Mn2Si5 (P4/mmm)

Mn2Si5 was built from Fe2Si5 (P4/mmm) by replacing Fe by Mn.

VASP relaxed the cell in PBE, with PBE PAW potentials (Si, Mn_pv), a 500 eV cutoff, Gaussian smearing of 0.1 eV. A copy was also relaxed with the machine-learned potential MACE-MPA-0.

Computing times, on virtual CPUs of a shared server
Method | k-points | One run
PBE (VASP) | 12×12×1 | 3.8 min on 16 CPUs
MACE-MPA-0 | n/a | under 1 s on 1 CPU
One run is the wall time to compute the 14-atom cell from scratch, at fixed geometry with those k-points, plus any analysis of its bands, orbitals and charges, which differs between methods.

The density of states is a broadened average over interpolated bands, and can be 20% or more from the value at the Fermi level itself. The formation energy's elemental references include antiferromagnetic fcc Mn. The spins were started parallel, and another order may lie lower.

The crystal is tetragonal, P4/mmm (No. 123), with a = 2.734 Å, c = 25.451 Å. Its sites are Si 2h (1/2, 1/2, 0.1418), 2h (1/2, 1/2, 0.3439), 2h (1/2, 1/2, 0.4537), 2h (1/2, 1/2, 0.2512), 2h (1/2, 1/2, 0.0479); Mn 2g (0, 0, 0.1965), 2g (0, 0, 0.3988).

At 0 K, MACE-MPA-0 finds no imaginary vibration at the zone centre.

Property | PBE | MACE-MPA-0
Formation energy (eV/atom) | −0.200 | −0.225
Spin moment per atom (μB) | 0.13 | n/a
Volume per atom (Å³) | 13.59 | 13.60
Bulk modulus (GPa) | n/a | 149
Density of states within 0.4 eV of E_F (states/eV per atom) | 0.63 | n/a

It has no band gap in PBE, and the states at the Fermi level are mainly Mn d.